WV3S2Se6 (P3m1)

WV3S2Se6 was derived from TiMo3S2Se6 (P3m1; itself made from MoSe2 by substitution) by replacing Ti by W, then replacing Mo by V.

Structure relaxed by r2SCAN+rVV10 in the program VASP. Also run on that structure: the hybrid HSE06 (VASP) and MGGAC (VASP). Relaxed separately: rev-vdW-DF2 (VASP).

Computing times, on virtual CPUs of a shared Intel Xeon server
Method | k-points | One run
r2SCAN+rVV10 (VASP) | 11×11×1 | not given
rev-vdW-DF2 (VASP) | 11×11×1 | not given
MGGAC (VASP) | 11×11×1 | not given
r2SCAN+SOC (VASP) | 11×11×1 | not given
HSE06 (VASP) | 10×10×1 | not given
PBEsol+DMFT (w2dynamics) | 12×12×2 | 25 min on 8 CPUs
One run is the wall time to compute the 12-atom cell from scratch, at fixed geometry with those k-points, plus any analysis of its bands, orbitals and charges, which differs between methods. HSE06 (VASP) takes its exact exchange from every second k-point along each axis. DMFT's k-points and times are for primitive cells, which can have fewer atoms, and one run covers its bands and all the iterations of its loop.

r2SCAN+rVV10 tends to overstate a metal's moments. The formation energy's elemental references include the S8 molecule. HSE06 tends to make a metal's bands too wide and its moments too large, so a GGA is often nearer to measurement. MGGAC is a meta-GGA whose exchange comes from a model hole and depends on the kinetic energy density alone. The density of states is a broadened average over interpolated bands, and can be 20% or more from the value at the Fermi level itself. The spins were started parallel, and another order may lie lower.

The crystal is trigonal (P3m1). Its primitive cell in extended XYZ format, in Å:
12
Lattice="3.2893 0 0 -1.6447 2.8486 0 0 0 25.5001" pbc="T T T"
S 0 1.899 11.073
S 0 1.899 23.87
W 0 1.899 15.881
Se 1.645 0.95 4.743
Se 0 1.899 8.028
Se 1.645 0.95 1.552
Se 1.645 0.95 17.555
Se 0 1.899 20.826
Se 1.645 0.95 14.209
V 1.645 0.95 9.66
V 0 1.899 3.147
V 1.645 0.95 22.457

Property | r2SCAN+rVV10 | HSE06 | rev-vdW-DF2 | MGGAC
Formation energy (eV/atom) | −0.851 | n/a | −0.755 | n/a
Spin moment per atom (μB) | 0.24 | 0.25 | 0.20 | 0.25
Volume per atom (Å³) | 19.91 | n/a | 19.46 | n/a
Density of states within 0.4 eV of E_F (states/eV per atom) | 0.25 | 0.08 | 0.45 | 0.21

It has no band gap in r2SCAN+rVV10, and the states at the Fermi level are mainly V d. It has none in HSE06 either. LDA in the program GPAW disagrees on the density of states within 0.4 eV of E_F, giving 0.58 states/eV per atom. Dynamical mean-field theory (PBEsol+DMFT in w2dynamics; U = 4.9 eV and J = 0.64 eV on V d; a static U of 3 eV on S p and 3 eV on Se p) describes the paramagnet at 600 K. Such results depend on U and J, and some true Mott insulators stay metals. The paramagnet is a metal whose quasiparticles are damped, so its mass enhancement is rough. It has a mass enhancement of 1.6 and no large unscreened d moment.